Relaxed structures: Al2AsSb

One point defect at a time was put into Al2AsSb: Al vacancy (next to 2 Al, 4 As and 2 Sb); Al vacancy (next to 1 Al, 2 As and 4 Sb). The perfect cell has 32 atoms. Its lattice was held, and the atoms relaxed.

Al2AsSb (Cm), relaxed in PBEsol:
{"group": "Cm", "cell": {"a": 7.732, "b": 25.641, "c": 3.797, "beta": 119.41}, "sites": [["Al", "4b", 0.0145, 0.432, 0.0145], ["Al", "4b", 0.021, 0.3048, 0.0211], ["Al", "4b", 0.4782, 0.3097, 0.9781], ["Al", "4b", 0.4874, 0.4276, 0.9873], ["As", "4b", 0.1683, 0.2468, 0.6684], ["As", "4b", 0.3246, 0.3701, 0.3244], ["Sb", "2a", 0.1662, 0, 0.6667], ["Sb", "2a", 0.1798, 0.5, 0.6802], ["Sb", "4b", 0.3329, 0.1298, 0.3328]]}

A neutral Al vacancy (next to 2 Al, 4 As and 2 Sb) in Al2AsSb (Cm), 32-atom cell, relaxed in PBEsol:
31
Lattice="7.595 0 0.0001 -3.7974 0 6.735 1.8988 -12.8204 3.3676" pbc="T T T"
As 1.898 -3.309 1.071
As 5.683 -3.281 1.164
Sb 3.811 -0.139 2.143
Sb 0.006 -0.04 2.121
As 3.837 -6.528 2.237
As 7.536 -6.517 2.231
Al 5.684 -5.01 3.214
Al 1.874 -1.918 3.177
Al 5.695 -7.912 3.441
Al 5.74 -1.849 3.368
Al 1.917 -10.76 3.542
Al 1.884 -7.399 3.511
Al 5.699 -10.917 3.57
Sb 0.088 -3.5 4.458
Sb 3.729 -3.451 4.467
As 3.801 -9.408 4.576
As 7.607 -9.43 4.567
As 5.701 -6.378 5.629
Sb 1.941 -0.025 5.555
As 1.894 -6.325 5.753
Al -0.074 -11.084 6.581
Al 3.883 -11.114 6.563
Al 0.043 -7.832 6.69
Al 3.762 -7.81 6.674
Al -0.058 -1.868 6.656
Al 3.828 -1.869 6.728
Al -0.027 -4.902 6.943
Al 3.807 -4.88 6.936
Sb 1.921 -9.69 7.858
Sb 5.681 -9.465 7.914
Sb -0.052 -12.697 8.979

A neutral Al vacancy (next to 1 Al, 2 As and 4 Sb) in Al2AsSb (Cm), 32-atom cell, relaxed in PBEsol:
31
Lattice="7.595 0 0.0001 -3.7974 0 6.735 1.8988 -12.8204 3.3676" pbc="T T T"
As 1.839 -3.411 1.227
As 5.741 -3.448 1.218
Sb 3.777 -0.164 1.784
Sb -0.012 -0.005 2.139
As 7.605 -6.64 2.294
As 3.81 -6.386 2.285
Al 1.935 -1.752 3.215
Al 5.617 -1.766 3.184
Al 5.87 -4.956 3.31
Al 1.699 -4.917 3.3
Al 5.846 -10.881 3.427
Al 1.858 -10.793 3.543
Al 5.655 -7.899 3.451
Al 1.988 -7.827 3.543
As 3.865 -9.523 4.521
Sb 3.782 -3.414 4.494
As 7.585 -9.412 4.624
Sb -0.023 -3.108 4.638
As 5.71 -6.32 5.624
As 1.89 -6.33 5.663
Al -0.167 -11.188 6.522
Al 3.962 -11.205 6.542
Al 3.794 -7.892 6.565
Al -0.001 -7.669 6.744
Al -0.028 -4.606 6.917
Al 3.774 -2.019 6.884
Al 3.814 -4.998 7.002
Sb 1.877 -9.667 7.767
Sb 5.719 -9.449 7.862
Sb -0.38 -12.816 8.9
Sb 4.129 -12.812 8.901
